Relaxed structures: Ru3Co6Cu5

A uniaxial stress strained Ru3Co6Cu5 along [0001]. Positive strain is tensile. Indices refer to the conventional cell of the ordered crystal (P3m1). The atoms and the rest of the lattice relaxed, so that the only stress is the imposed one.

Ru3Co6Cu5 (P3m1), -1% uniaxial strain along [0001], spin-polarized, relaxed in PBEsol (VASP):
{"group": "P3m1", "cell": {"a": 2.562, "c": 28.198}, "sites": [["Co", "1b", "1/3", "2/3", 0.6127], ["Co", "1b", "1/3", "2/3", 0.7556], ["Co", "1b", "1/3", "2/3", 0.8891], ["Co", "1c", "2/3", "1/3", 0.1035], ["Co", "1c", "2/3", "1/3", 0.2461], ["Co", "1c", "2/3", "1/3", 0.8224], ["Cu", "1b", "1/3", "2/3", 0.0324], ["Cu", "1b", "1/3", "2/3", 0.4659], ["Cu", "1c", "2/3", "1/3", 0.3937], ["Cu", "1c", "2/3", "1/3", 0.6841], ["Cu", "1c", "2/3", "1/3", 0.9604], ["Ru", "1b", "1/3", "2/3", 0.1742], ["Ru", "1b", "1/3", "2/3", 0.3165], ["Ru", "1c", "2/3", "1/3", 0.5433]]}

Ru3Co6Cu5 (P3m1), -0.5% uniaxial strain along [0001], spin-polarized, relaxed in PBEsol (VASP):
{"group": "P3m1", "cell": {"a": 2.559, "c": 28.341}, "sites": [["Co", "1b", "1/3", "2/3", 0.6126], ["Co", "1b", "1/3", "2/3", 0.7556], ["Co", "1b", "1/3", "2/3", 0.889], ["Co", "1c", "2/3", "1/3", 0.1036], ["Co", "1c", "2/3", "1/3", 0.2461], ["Co", "1c", "2/3", "1/3", 0.8223], ["Cu", "1b", "1/3", "2/3", 0.0325], ["Cu", "1b", "1/3", "2/3", 0.4659], ["Cu", "1c", "2/3", "1/3", 0.3937], ["Cu", "1c", "2/3", "1/3", 0.6841], ["Cu", "1c", "2/3", "1/3", 0.9604], ["Ru", "1b", "1/3", "2/3", 0.1742], ["Ru", "1b", "1/3", "2/3", 0.3165], ["Ru", "1c", "2/3", "1/3", 0.5434]]}

Ru3Co6Cu5 (P3m1), +0.5% uniaxial strain along [0001], spin-polarized, relaxed in PBEsol (VASP):
{"group": "P3m1", "cell": {"a": 2.553, "c": 28.626}, "sites": [["Co", "1b", "1/3", "2/3", 0.6124], ["Co", "1b", "1/3", "2/3", 0.7556], ["Co", "1b", "1/3", "2/3", 0.8889], ["Co", "1c", "2/3", "1/3", 0.104], ["Co", "1c", "2/3", "1/3", 0.2462], ["Co", "1c", "2/3", "1/3", 0.8223], ["Cu", "1b", "1/3", "2/3", 0.0327], ["Cu", "1b", "1/3", "2/3", 0.4659], ["Cu", "1c", "2/3", "1/3", 0.3936], ["Cu", "1c", "2/3", "1/3", 0.684], ["Cu", "1c", "2/3", "1/3", 0.9604], ["Ru", "1b", "1/3", "2/3", 0.1744], ["Ru", "1b", "1/3", "2/3", 0.3164], ["Ru", "1c", "2/3", "1/3", 0.5434]]}

Ru3Co6Cu5 (P3m1), +1% uniaxial strain along [0001], spin-polarized, relaxed in PBEsol (VASP):
{"group": "P3m1", "cell": {"a": 2.55, "c": 28.768}, "sites": [["Co", "1b", "1/3", "2/3", 0.6123], ["Co", "1b", "1/3", "2/3", 0.7556], ["Co", "1b", "1/3", "2/3", 0.8888], ["Co", "1c", "2/3", "1/3", 0.1041], ["Co", "1c", "2/3", "1/3", 0.2462], ["Co", "1c", "2/3", "1/3", 0.8223], ["Cu", "1b", "1/3", "2/3", 0.0328], ["Cu", "1b", "1/3", "2/3", 0.4659], ["Cu", "1c", "2/3", "1/3", 0.3935], ["Cu", "1c", "2/3", "1/3", 0.6839], ["Cu", "1c", "2/3", "1/3", 0.9604], ["Ru", "1b", "1/3", "2/3", 0.1745], ["Ru", "1b", "1/3", "2/3", 0.3163], ["Ru", "1c", "2/3", "1/3", 0.5434]]}

Ru3Co6Cu5 (P3m1), +1% uniaxial strain along [0001], other dimensions held, spin-polarized, relaxed in PBEsol (VASP):
{"group": "P3m1", "cell": {"a": 2.555, "c": 28.768}, "sites": [["Co", "1b", "1/3", "2/3", 0.6123], ["Co", "1b", "1/3", "2/3", 0.7557], ["Co", "1b", "1/3", "2/3", 0.8888], ["Co", "1c", "2/3", "1/3", 0.1042], ["Co", "1c", "2/3", "1/3", 0.2462], ["Co", "1c", "2/3", "1/3", 0.8223], ["Cu", "1b", "1/3", "2/3", 0.0329], ["Cu", "1b", "1/3", "2/3", 0.4659], ["Cu", "1c", "2/3", "1/3", 0.3934], ["Cu", "1c", "2/3", "1/3", 0.6839], ["Cu", "1c", "2/3", "1/3", 0.9604], ["Ru", "1b", "1/3", "2/3", 0.1746], ["Ru", "1b", "1/3", "2/3", 0.3162], ["Ru", "1c", "2/3", "1/3", 0.5434]]}
